Relaxed structures: MgMo2Rh3

In MgMo2Rh3, every Rh atom was replaced by Pt or Au. Each began in the structure of MgMo2Rh3, and the atoms and the lattice relaxed within its symmetry.

MgMo2Rh3 (P4/mmm), relaxed in r2SCAN+SOC (our DFT code):
{"group": "P4/mmm", "cell": {"a": 2.805, "c": 11.15}, "sites": [["Mg", "1a", 0, 0, 0], ["Mo", "2g", 0, 0, 0.3287], ["Rh", "1d", 0.5, 0.5, 0.5], ["Rh", "2h", 0.5, 0.5, 0.169]]}

MgMo2Rh3 (P4/mmm), relaxed in MS-B86bl (VASP):
{"group": "P4/mmm", "cell": {"a": 2.803, "c": 11.194}, "sites": [["Mg", "1a", 0, 0, 0], ["Mo", "2g", 0, 0, 0.3296], ["Rh", "1d", 0.5, 0.5, 0.5], ["Rh", "2h", 0.5, 0.5, 0.1709]]}

MgMo2Rh3 (P4/mmm), relaxed in HSE06 (our DFT code):
{"group": "P4/mmm", "cell": {"a": 2.777, "c": 11.18}, "sites": [["Mg", "1a", 0, 0, 0], ["Mo", "2g", 0, 0, 0.329], ["Rh", "1d", 0.5, 0.5, 0.5], ["Rh", "2h", 0.5, 0.5, 0.1685]]}

MgMo2Pt3 (P4/mmm), relaxed in PBEsol (our DFT code):
{"group": "P4/mmm", "cell": {"a": 2.75, "c": 11.944}, "sites": [["Mg", "1a", 0, 0, 0], ["Mo", "2g", 0, 0, 0.33], ["Pt", "1d", 0.5, 0.5, 0.5], ["Pt", "2h", 0.5, 0.5, 0.17]]}

MgMo2Pt3 (P4/mmm), relaxed in r2SCAN+SOC (our DFT code):
{"group": "P4/mmm", "cell": {"a": 2.76, "c": 11.995}, "sites": [["Mg", "1a", 0, 0, 0], ["Mo", "2g", 0, 0, 0.3293], ["Pt", "1d", 0.5, 0.5, 0.5], ["Pt", "2h", 0.5, 0.5, 0.1684]]}

MgMo2Pt3 (P4/mmm), relaxed in MS-B86bl (VASP):
{"group": "P4/mmm", "cell": {"a": 2.752, "c": 11.991}, "sites": [["Mg", "1a", 0, 0, 0], ["Mo", "2g", 0, 0, 0.33], ["Pt", "1d", 0.5, 0.5, 0.5], ["Pt", "2h", 0.5, 0.5, 0.1702]]}

MgMo2Pt3 (P4/mmm), relaxed in HSE06 (our DFT code):
{"group": "P4/mmm", "cell": {"a": 2.745, "c": 12.007}, "sites": [["Mg", "1a", 0, 0, 0], ["Mo", "2g", 0, 0, 0.3291], ["Pt", "1d", 0.5, 0.5, 0.5], ["Pt", "2h", 0.5, 0.5, 0.1689]]}

MgMo2Au3 (P4/mmm), unstable to distortion according to a learned potential, relaxed in PBEsol (our DFT code):
{"group": "P4/mmm", "cell": {"a": 2.769, "c": 12.602}, "sites": [["Au", "1d", 0.5, 0.5, 0.5], ["Au", "2h", 0.5, 0.5, 0.1664], ["Mg", "1a", 0, 0, 0], ["Mo", "2g", 0, 0, 0.3326]]}

MgMo2Au3 (P4/mmm), unstable to distortion according to a learned potential, relaxed in r2SCAN+SOC (our DFT code):
{"group": "P4/mmm", "cell": {"a": 2.777, "c": 12.687}, "sites": [["Au", "1d", 0.5, 0.5, 0.5], ["Au", "2h", 0.5, 0.5, 0.165], ["Mg", "1a", 0, 0, 0], ["Mo", "2g", 0, 0, 0.332]]}

MgMo2Au3 (P4/mmm), unstable to distortion according to a learned potential, relaxed in MS-B86bl (VASP):
{"group": "P4/mmm", "cell": {"a": 2.779, "c": 12.623}, "sites": [["Au", "1d", 0.5, 0.5, 0.5], ["Au", "2h", 0.5, 0.5, 0.1669], ["Mg", "1a", 0, 0, 0], ["Mo", "2g", 0, 0, 0.3328]]}

MgMo2Au3 (P4/mmm), unstable to distortion according to a learned potential, relaxed in HSE06 (our DFT code):
{"group": "P4/mmm", "cell": {"a": 2.763, "c": 12.804}, "sites": [["Au", "1d", 0.5, 0.5, 0.5], ["Au", "2h", 0.5, 0.5, 0.1655], ["Mg", "1a", 0, 0, 0], ["Mo", "2g", 0, 0, 0.3326]]}

MgMo2Au3 (P4/mmm), held on the lattice of MgMo2Rh3, relaxed in r2SCAN (our DFT code):
{"group": "P4/mmm", "cell": {"a": 2.805, "c": 11.148}, "sites": [["Au", "1d", 0.5, 0.5, 0.5], ["Au", "2h", 0.5, 0.5, 0.1575], ["Mg", "1a", 0, 0, 0], ["Mo", "2g", 0, 0, 0.3287]]}

MgMo2Au3 (P4/mmm), held on the lattice of MgMo2Rh3, relaxed in PBEsol (our DFT code):
{"group": "P4/mmm", "cell": {"a": 2.789, "c": 11.142}, "sites": [["Au", "1d", 0.5, 0.5, 0.5], ["Au", "2h", 0.5, 0.5, 0.159], ["Mg", "1a", 0, 0, 0], ["Mo", "2g", 0, 0, 0.3289]]}

MgMo2Au3 (P4/mmm), held on the lattice of MgMo2Rh3, relaxed in r2SCAN+SOC (our DFT code):
{"group": "P4/mmm", "cell": {"a": 2.805, "c": 11.15}, "sites": [["Au", "1d", 0.5, 0.5, 0.5], ["Au", "2h", 0.5, 0.5, 0.1579], ["Mg", "1a", 0, 0, 0], ["Mo", "2g", 0, 0, 0.3286]]}

MgMo2Au3 (P4/mmm), held on the lattice of MgMo2Rh3, relaxed in MS-B86bl (VASP):
{"group": "P4/mmm", "cell": {"a": 2.803, "c": 11.195}, "sites": [["Au", "1d", 0.5, 0.5, 0.5], ["Au", "2h", 0.5, 0.5, 0.16], ["Mg", "1a", 0, 0, 0], ["Mo", "2g", 0, 0, 0.3294]]}

MgMo2Au3 (P4/mmm), held on the lattice of MgMo2Rh3, relaxed in HSE06 (our DFT code):
{"group": "P4/mmm", "cell": {"a": 2.777, "c": 11.182}, "sites": [["Au", "1d", 0.5, 0.5, 0.5], ["Au", "2h", 0.5, 0.5, 0.1577], ["Mg", "1a", 0, 0, 0], ["Mo", "2g", 0, 0, 0.3288]]}
